Relaxed structures: Zr2AuC

One point defect at a time was put into Zr2AuC: C vacancy; Au vacancy. The perfect cell has 32 atoms. Its lattice was held, and the atoms relaxed.

Zr2AuC (P21/m), relaxed in r2SCAN:
{"group": "P2_1/m", "cell": {"a": 3.277, "b": 4.697, "c": 8.811, "beta": 100.72}, "sites": [["Au", "2e", 0.4553, 0.25, 0.9109], ["C", "2e", 0.3038, 0.75, 0.6076], ["Zr", "2e", 0.1033, 0.25, 0.207], ["Zr", "2e", 0.289, 0.25, 0.5781]]}

Zr2AuC (P21/m), relaxed in PBEsol:
{"group": "P2_1/m", "cell": {"a": 3.239, "b": 4.655, "c": 8.749, "beta": 100.67}, "sites": [["Au", "2e", 0.4548, 0.25, 0.9103], ["C", "2e", 0.3038, 0.75, 0.6076], ["Zr", "2e", 0.1031, 0.25, 0.2067], ["Zr", "2e", 0.289, 0.25, 0.5782]]}

A neutral C vacancy in Zr2AuC (P21/m), 32-atom cell, relaxed in r2SCAN:
31
Lattice="6.5537 0 4.6966 6.5537 0 -4.6966 -4.9153 8.6568 0" pbc="T T T"
Zr 4.919 3.686 -3.576
Au 4.909 0.828 -3.467
C 3.289 5.252 -3.516
Zr 1.64 6.848 -3.534
Zr 3.199 1.685 -1.174
Zr 6.623 1.701 -1.174
Zr 9.837 1.785 -1.174
C 1.67 3.373 -1.174
C 8.164 3.371 -1.174
Zr 0.037 5 -1.174
Zr 3.243 5.045 -1.174
Zr 6.599 5.057 -1.174
Au -0.014 7.87 -1.174
Au 3.252 7.889 -1.174
Au 6.579 7.935 -1.174
Au 4.909 0.828 1.119
Zr 4.917 6.864 1.148
Au 1.633 0.769 1.172
Au 8.187 0.769 1.176
Zr 1.64 3.646 1.174
Zr 8.193 3.646 1.175
Zr 4.919 3.686 1.228
C -0.007 5.259 1.18
C 3.289 5.252 1.168
C 6.547 5.259 1.168
Zr 1.64 6.848 1.186
Zr -1.636 6.864 1.2
Zr 6.551 1.799 3.522
C 4.915 3.419 3.522
Zr 3.243 4.997 3.522
Au 3.273 7.879 3.522

A neutral C vacancy in Zr2AuC (P21/m), 32-atom cell, relaxed in PBEsol:
31
Lattice="6.4779 0 4.6554 6.4779 0 -4.6554 -4.8584 8.5981 0" pbc="T T T"
Zr 4.859 3.658 -3.541
C 3.247 5.22 -3.486
Zr 1.619 6.806 -3.501
Au 4.857 0.821 -3.445
Zr 3.17 1.678 -1.164
Zr 6.54 1.691 -1.164
Zr 9.725 1.772 -1.164
C 1.652 3.353 -1.164
C 8.067 3.351 -1.164
Zr 0.034 4.965 -1.164
Zr 3.214 5.007 -1.164
Zr 6.512 5.016 -1.164
Au -0.011 7.815 -1.164
Au 3.221 7.831 -1.164
Au 6.501 7.868 -1.164
Au 4.857 0.821 1.117
Zr 4.86 6.822 1.147
Au 1.615 0.768 1.163
Au 8.093 0.768 1.165
Zr 1.621 3.621 1.163
Zr 8.099 3.621 1.164
Zr 4.859 3.658 1.214
C -0.006 5.224 1.169
C 3.247 5.22 1.159
C 6.472 5.224 1.159
Zr -1.617 6.822 1.181
Zr 1.619 6.806 1.173
Zr 6.473 1.783 3.492
C 4.858 3.398 3.492
Zr 3.206 4.965 3.492
Au 3.236 7.825 3.492

A neutral Au vacancy in Zr2AuC (P21/m), 32-atom cell, relaxed in r2SCAN:
31
Lattice="6.5537 0 4.6966 6.5537 0 -4.6966 -4.9153 8.6568 0" pbc="T T T"
Au 4.921 0.778 -3.522
Zr 4.908 3.669 -3.524
C 3.274 5.317 -3.495
Zr 1.601 6.866 -3.535
Zr 3.305 1.792 -1.174
Zr 6.537 1.795 -1.174
Zr 9.843 1.805 -1.174
C 1.652 3.359 -1.174
C 4.902 3.415 -1.174
C 8.193 3.397 -1.174
Zr 0.01 4.988 -1.174
Zr 3.273 5.032 -1.174
Zr 6.551 4.995 -1.174
Au 0.028 7.877 -1.174
Au 6.52 7.878 -1.174
Au 8.189 0.687 1.065
C 3.274 5.317 1.147
Au 4.921 0.778 1.174
Zr 1.644 3.639 1.185
Zr 8.198 3.639 1.164
Zr 4.908 3.669 1.176
C 0.004 5.248 1.173
C 6.558 5.248 1.176
Zr -1.601 6.876 1.158
Zr 1.601 6.866 1.187
Zr 4.953 6.876 1.19
Au 1.635 0.687 1.283
Zr 6.528 1.782 3.522
C 4.913 3.405 3.522
Zr 3.275 5.022 3.522
Au 3.278 7.924 3.522

A neutral Au vacancy in Zr2AuC (P21/m), 32-atom cell, relaxed in PBEsol:
31
Lattice="6.4779 0 4.6554 6.4779 0 -4.6554 -4.8584 8.5981 0" pbc="T T T"
Au 4.862 0.775 -3.492
Zr 4.852 3.642 -3.492
C 3.236 5.273 -3.467
Zr 1.587 6.826 -3.473
Zr 3.259 1.783 -1.164
Zr 6.461 1.773 -1.164
Zr 9.731 1.781 -1.164
C 1.632 3.349 -1.164
C 4.848 3.387 -1.164
C 8.1 3.368 -1.164
Zr 0.005 4.958 -1.164
Zr 3.236 4.998 -1.164
Zr 6.48 4.959 -1.164
Au -0.072 7.818 -1.164
Au 6.546 7.817 -1.164
Au 8.095 0.699 1.07
C 3.236 5.273 1.14
Zr 1.587 6.826 1.146
Zr 4.891 6.833 1.145
Au 4.862 0.775 1.164
Zr 1.625 3.615 1.171
Zr 4.852 3.642 1.164
Zr 8.103 3.615 1.157
C 0.004 5.215 1.163
C 6.481 5.215 1.165
Zr -1.587 6.833 1.183
Au 1.617 0.699 1.257
Zr 6.46 1.775 3.492
C 4.854 3.383 3.492
Zr 3.236 4.989 3.492
Au 3.241 7.851 3.492
